Relaxed structures: NbWAl

In NbWAl, every W atom was replaced by Hf or Ta. Each began in the structure of NbWAl, and the atoms and the lattice relaxed within its symmetry.

NbWAl (Imma), relaxed in LDA (VASP):
{"group": "Imma", "cell": {"a": 5.073, "b": 5.152, "c": 7.361}, "sites": [["Al", "4a", 0, 0, 0], ["Nb", "4e", 0, 0.25, 0.628], ["W", "4c", 0.25, 0.25, 0.25]]}

NbWAl (Imma), relaxed in OFR2 (VASP):
{"group": "Imma", "cell": {"a": 5.139, "b": 5.153, "c": 7.395}, "sites": [["Al", "4a", 0, 0, 0], ["Nb", "4e", 0, 0.25, 0.6276], ["W", "4c", 0.25, 0.25, 0.25]]}

NbWAl (Imma), relaxed in r2SCAN+SOC (our DFT code):
{"group": "Imma", "cell": {"a": 5.163, "b": 5.178, "c": 7.421}, "sites": [["Al", "4a", 0, 0, 0], ["Nb", "4e", 0, 0.25, 0.6282], ["W", "4c", 0.25, 0.25, 0.25]]}

NbWAl (Imma), relaxed in HSEsol (our DFT code):
{"group": "Imma", "cell": {"a": 5.115, "b": 5.139, "c": 7.368}, "sites": [["Al", "4d", 0.25, 0.25, 0.75], ["Nb", "4e", 0, 0.25, 0.122], ["W", "4b", 0, 0, 0.5]]}

NbWAl (Imma), relaxed in vdW-DF-cx (SIESTA):
{"group": "Imma", "cell": {"a": 5.15, "b": 5.176, "c": 7.412}, "sites": [["Al", "4a", 0, 0, 0], ["Nb", "4e", 0, 0.25, 0.6268], ["W", "4c", 0.25, 0.25, 0.25]]}

NbHfAl (Imma), unstable to distortion according to a learned potential, relaxed in PBEsol (our DFT code) (doubtful: two programs disagree under PBEsol):
{"group": "Imma", "cell": {"a": 5.318, "b": 5.331, "c": 7.82}, "sites": [["Al", "4d", 0.25, 0.25, 0.75], ["Hf", "4b", 0, 0, 0.5], ["Nb", "4e", 0, 0.25, 0.1158]]}

NbHfAl (Imma), unstable to distortion according to a learned potential, relaxed in OFR2 (VASP):
{"group": "Imma", "cell": {"a": 5.309, "b": 5.375, "c": 7.799}, "sites": [["Al", "4d", 0.25, 0.25, 0.75], ["Hf", "4b", 0, 0, 0.5], ["Nb", "4e", 0, 0.25, 0.1178]]}

NbHfAl (Imma), unstable to distortion according to a learned potential, relaxed in r2SCAN+SOC (our DFT code):
{"group": "Imma", "cell": {"a": 5.333, "b": 5.435, "c": 7.813}, "sites": [["Al", "4d", 0.25, 0.25, 0.75], ["Hf", "4b", 0, 0, 0.5], ["Nb", "4e", 0, 0.25, 0.1181]]}

NbHfAl (Imma), unstable to distortion according to a learned potential, relaxed in HSEsol (our DFT code):
{"group": "Imma", "cell": {"a": 5.305, "b": 5.341, "c": 7.828}, "sites": [["Al", "4a", 0, 0, 0], ["Hf", "4c", 0.25, 0.25, 0.25], ["Nb", "4e", 0, 0.25, 0.6423]]}

NbHfAl (Imma), unstable to distortion according to a learned potential, relaxed in HSE06 (our DFT code):
{"group": "Imma", "cell": {"a": 5.341, "b": 5.479, "c": 7.769}, "sites": [["Al", "4d", 0.25, 0.25, 0.75], ["Hf", "4a", 0, 0, 0], ["Nb", "4e", 0, 0.25, 0.3885]]}

NbTaAl (Imma), relaxed in PBEsol (our DFT code):
{"group": "Imma", "cell": {"a": 5.192, "b": 5.249, "c": 7.604}, "sites": [["Al", "4d", 0.25, 0.25, 0.75], ["Nb", "4e", 0, 0.25, 0.1216], ["Ta", "4b", 0, 0, 0.5]]}

NbTaAl (Imma), relaxed in LDA (VASP):
{"group": "Imma", "cell": {"a": 5.178, "b": 5.203, "c": 7.568}, "sites": [["Al", "4d", 0.25, 0.25, 0.75], ["Nb", "4e", 0, 0.25, 0.1208], ["Ta", "4b", 0, 0, 0.5]]}

NbTaAl (Imma), relaxed in OFR2 (VASP):
{"group": "Imma", "cell": {"a": 5.19, "b": 5.266, "c": 7.607}, "sites": [["Al", "4d", 0.25, 0.25, 0.75], ["Nb", "4e", 0, 0.25, 0.1213], ["Ta", "4b", 0, 0, 0.5]]}

NbTaAl (Imma), relaxed in r2SCAN+SOC (our DFT code):
{"group": "Imma", "cell": {"a": 5.204, "b": 5.307, "c": 7.633}, "sites": [["Al", "4d", 0.25, 0.25, 0.75], ["Nb", "4e", 0, 0.25, 0.1215], ["Ta", "4b", 0, 0, 0.5]]}

NbTaAl (Imma), relaxed in HSEsol (our DFT code):
{"group": "Imma", "cell": {"a": 5.157, "b": 5.278, "c": 7.577}, "sites": [["Al", "4d", 0.25, 0.25, 0.75], ["Nb", "4e", 0, 0.25, 0.1211], ["Ta", "4b", 0, 0, 0.5]]}

NbTaAl (Imma), relaxed in HSE06 (our DFT code):
{"group": "Imma", "cell": {"a": 5.182, "b": 5.325, "c": 7.616}, "sites": [["Al", "4d", 0.25, 0.25, 0.75], ["Nb", "4e", 0, 0.25, 0.3786], ["Ta", "4a", 0, 0, 0]]}

NbTaAl (Imma), relaxed in vdW-DF-cx (SIESTA):
{"group": "Imma", "cell": {"a": 5.208, "b": 5.259, "c": 7.627}, "sites": [["Al", "4d", 0.25, 0.25, 0.75], ["Nb", "4e", 0, 0.25, 0.1214], ["Ta", "4b", 0, 0, 0.5]]}

NbTaAl (Imma), held on the lattice of NbWAl, relaxed in r2SCAN (our DFT code):
{"group": "Imma", "cell": {"a": 5.161, "b": 5.175, "c": 7.427}, "sites": [["Al", "4a", 0, 0, 0], ["Nb", "4e", 0, 0.25, 0.6293], ["Ta", "4c", 0.25, 0.25, 0.25]]}

NbTaAl (Imma), held on the lattice of NbWAl, relaxed in PBEsol (our DFT code):
{"group": "Imma", "cell": {"a": 5.124, "b": 5.16, "c": 7.39}, "sites": [["Al", "4a", 0, 0, 0], ["Nb", "4e", 0, 0.25, 0.6291], ["Ta", "4c", 0.25, 0.25, 0.25]]}

NbTaAl (Imma), held on the lattice of NbWAl, relaxed in OFR2 (VASP):
{"group": "Imma", "cell": {"a": 5.138, "b": 5.153, "c": 7.395}, "sites": [["Al", "4a", 0, 0, 0], ["Nb", "4e", 0, 0.25, 0.6292], ["Ta", "4c", 0.25, 0.25, 0.25]]}

NbTaAl (Imma), held on the lattice of NbWAl, relaxed in r2SCAN+SOC (our DFT code):
{"group": "Imma", "cell": {"a": 5.162, "b": 5.179, "c": 7.42}, "sites": [["Al", "4a", 0, 0, 0], ["Nb", "4e", 0, 0.25, 0.6293], ["Ta", "4c", 0.25, 0.25, 0.25]]}

NbTaAl (Imma), held on the lattice of NbWAl, relaxed in HSEsol (our DFT code):
{"group": "Imma", "cell": {"a": 5.117, "b": 5.138, "c": 7.368}, "sites": [["Al", "4d", 0.25, 0.25, 0.75], ["Nb", "4e", 0, 0.25, 0.1202], ["Ta", "4b", 0, 0, 0.5]]}

NbTaAl (Imma), held on the lattice of NbWAl, relaxed in HSE06 (our DFT code):
{"group": "Imma", "cell": {"a": 5.141, "b": 5.175, "c": 7.404}, "sites": [["Al", "4d", 0.25, 0.25, 0.75], ["Nb", "4e", 0, 0.25, 0.1203], ["Ta", "4b", 0, 0, 0.5]]}
